Relaxed structures: FeCoPt2Ni2

Hydrostatic pressure was applied to FeCoPt2Ni2. The atoms and the lattice relaxed at each pressure.

FeCoPt2Ni2 (P-6m2), spin-polarized, relaxed in PBEsol (VASP):
{"group": "P-6m2", "cell": {"a": 4.057, "c": 5.192}, "sites": [["Co", "1b", 0, 0, 0.5], ["Fe", "1a", 0, 0, 0], ["Ni", "1c", "1/3", "2/3", 0], ["Ni", "1d", "1/3", "2/3", 0.5], ["Pt", "2i", "2/3", "1/3", 0.2511]]}

FeCoPt2Ni2 (P-6m2), spin-polarized, relaxed in r2SCAN (VASP):
{"group": "P-6m2", "cell": {"a": 4.081, "c": 5.27}, "sites": [["Co", "1b", 0, 0, 0.5], ["Fe", "1a", 0, 0, 0], ["Ni", "1c", "1/3", "2/3", 0], ["Ni", "1d", "1/3", "2/3", 0.5], ["Pt", "2i", "2/3", "1/3", 0.2516]]}

FeCoPt2Ni2 (P-6m2), at 2 GPa, spin-polarized, relaxed in PBEsol (VASP):
{"group": "P-6m2", "cell": {"a": 4.045, "c": 5.178}, "sites": [["Co", "1b", 0, 0, 0.5], ["Fe", "1a", 0, 0, 0], ["Ni", "1c", "1/3", "2/3", 0], ["Ni", "1d", "1/3", "2/3", 0.5], ["Pt", "2i", "2/3", "1/3", 0.2511]]}

FeCoPt2Ni2 (P-6m2), at 2 GPa, spin-polarized, relaxed in r2SCAN (VASP):
{"group": "P-6m2", "cell": {"a": 4.07, "c": 5.252}, "sites": [["Co", "1b", 0, 0, 0.5], ["Fe", "1a", 0, 0, 0], ["Ni", "1c", "1/3", "2/3", 0], ["Ni", "1d", "1/3", "2/3", 0.5], ["Pt", "2i", "2/3", "1/3", 0.2516]]}

FeCoPt2Ni2 (P-6m2), at 4 GPa, spin-polarized, relaxed in PBEsol (VASP):
{"group": "P-6m2", "cell": {"a": 4.035, "c": 5.165}, "sites": [["Co", "1b", 0, 0, 0.5], ["Fe", "1a", 0, 0, 0], ["Ni", "1c", "1/3", "2/3", 0], ["Ni", "1d", "1/3", "2/3", 0.5], ["Pt", "2i", "2/3", "1/3", 0.2511]]}

FeCoPt2Ni2 (P-6m2), at 4 GPa, spin-polarized, relaxed in r2SCAN (VASP):
{"group": "P-6m2", "cell": {"a": 4.06, "c": 5.234}, "sites": [["Co", "1b", 0, 0, 0.5], ["Fe", "1a", 0, 0, 0], ["Ni", "1c", "1/3", "2/3", 0], ["Ni", "1d", "1/3", "2/3", 0.5], ["Pt", "2i", "2/3", "1/3", 0.2516]]}

FeCoPt2Ni2 (P-6m2), at 6 GPa, spin-polarized, relaxed in PBEsol (VASP):
{"group": "P-6m2", "cell": {"a": 4.024, "c": 5.152}, "sites": [["Co", "1b", 0, 0, 0.5], ["Fe", "1a", 0, 0, 0], ["Ni", "1c", "1/3", "2/3", 0], ["Ni", "1d", "1/3", "2/3", 0.5], ["Pt", "2i", "2/3", "1/3", 0.251]]}

FeCoPt2Ni2 (P-6m2), at 6 GPa, spin-polarized, relaxed in r2SCAN (VASP):
{"group": "P-6m2", "cell": {"a": 4.049, "c": 5.217}, "sites": [["Co", "1b", 0, 0, 0.5], ["Fe", "1a", 0, 0, 0], ["Ni", "1c", "1/3", "2/3", 0], ["Ni", "1d", "1/3", "2/3", 0.5], ["Pt", "2i", "2/3", "1/3", 0.2515]]}
